Relaxed structures: InGaAs2

A uniaxial stress strained InGaAs2 along [100]. Positive strain is tensile. Indices refer to the conventional cell of the ordered crystal (Cm). On the cubic axes of the simpler crystal in which Ga and In aren't told apart, [100] is of the type <211>. The atoms and the rest of the lattice relaxed, so that the only stress is the imposed one.

InGaAs2 (Cm), -2.4% uniaxial strain along [100], relaxed in PBE (VASP):
{"group": "Cm", "cell": {"a": 21.44, "b": 4.262, "c": 7.296, "beta": 108.36}, "sites": [["As", "2a", 0.1718, 0, 0.5044], ["As", "2a", 0.1733, 0.5, 0.0086], ["As", "2a", 0.3269, 0, 0.9928], ["As", "2a", 0.3329, 0.5, 0.4992], ["As", "2a", 0.4956, 0, 0.5086], ["As", "2a", 0.4974, 0.5, 0.9816], ["Ga", "2a", 0.2936, 0, 0.6251], ["Ga", "2a", 0.2938, 0.5, 0.1288], ["Ga", "2a", 0.4555, 0.5, 0.6218], ["In", "2a", 0.1264, 0.5, 0.6303], ["In", "2a", 0.1266, 0, 0.1255], ["In", "2a", 0.4563, 0, 0.1233]]}

InGaAs2 (Cm), -1.2% uniaxial strain along [100], relaxed in PBE (VASP):
{"group": "Cm", "cell": {"a": 21.703, "b": 4.243, "c": 7.305, "beta": 108.9}, "sites": [["As", "2a", 0.1721, 0, 0.5044], ["As", "2a", 0.1735, 0.5, 0.0085], ["As", "2a", 0.3272, 0, 0.9933], ["As", "2a", 0.3331, 0.5, 0.4998], ["As", "2a", 0.4958, 0, 0.5093], ["As", "2a", 0.4977, 0.5, 0.9827], ["Ga", "2a", 0.2934, 0, 0.6249], ["Ga", "2a", 0.2935, 0.5, 0.1285], ["Ga", "2a", 0.4554, 0.5, 0.622], ["In", "2a", 0.1261, 0.5, 0.6291], ["In", "2a", 0.1264, 0, 0.1246], ["In", "2a", 0.4559, 0, 0.123]]}

InGaAs2 (Cm), +1.2% uniaxial strain along [100], relaxed in PBE (VASP):
{"group": "Cm", "cell": {"a": 22.056, "b": 4.209, "c": 7.323, "beta": 108.67}, "sites": [["As", "2a", 0.1727, 0, 0.8408], ["As", "2a", 0.174, 0.5, 0.3396], ["As", "2a", 0.3276, 0, 0.661], ["As", "2a", 0.3336, 0.5, 0.1665], ["As", "2a", 0.4963, 0, 0.482], ["As", "2a", 0.4983, 0.5, 0.0117], ["Ga", "2a", 0.2929, 0.5, 0.4579], ["Ga", "2a", 0.293, 0, 0.9618], ["Ga", "2a", 0.4551, 0.5, 0.2878], ["In", "2a", 0.1255, 0.5, 0.6241], ["In", "2a", 0.1259, 0, 0.1289], ["In", "2a", 0.4551, 0, 0.7878]]}

InGaAs2 (Cm), +2.4% uniaxial strain along [100], relaxed in PBE (VASP):
{"group": "Cm", "cell": {"a": 22.148, "b": 4.195, "c": 7.329, "beta": 107.89}, "sites": [["As", "2a", 0.0015, 0, 0.9888], ["As", "2a", 0.0035, 0.5, 0.5182], ["As", "2a", 0.1662, 0, 0.8335], ["As", "2a", 0.1722, 0.5, 0.339], ["As", "2a", 0.3259, 0, 0.6602], ["As", "2a", 0.3271, 0.5, 0.1589], ["Ga", "2a", 0.045, 0, 0.7125], ["Ga", "2a", 0.2071, 0.5, 0.0382], ["Ga", "2a", 0.2074, 0, 0.5422], ["In", "2a", 0.0452, 0.5, 0.2124], ["In", "2a", 0.3743, 0.5, 0.8707], ["In", "2a", 0.3747, 0, 0.3754]]}

InGaAs2 (Cm), +2.4% uniaxial strain along [100], other dimensions held, relaxed in PBE (VASP):
{"group": "Cm", "cell": {"a": 22.29, "b": 4.225, "c": 7.334, "beta": 108.37}, "sites": [["As", "2a", 0.1728, 0, 0.8408], ["As", "2a", 0.174, 0.5, 0.3395], ["As", "2a", 0.3279, 0, 0.661], ["As", "2a", 0.3338, 0.5, 0.1666], ["As", "2a", 0.4965, 0, 0.4823], ["As", "2a", 0.4985, 0.5, 0.0115], ["Ga", "2a", 0.2925, 0.5, 0.4576], ["Ga", "2a", 0.2928, 0, 0.9617], ["Ga", "2a", 0.4551, 0.5, 0.2878], ["In", "2a", 0.1254, 0.5, 0.6243], ["In", "2a", 0.1258, 0, 0.129], ["In", "2a", 0.4548, 0, 0.788]]}
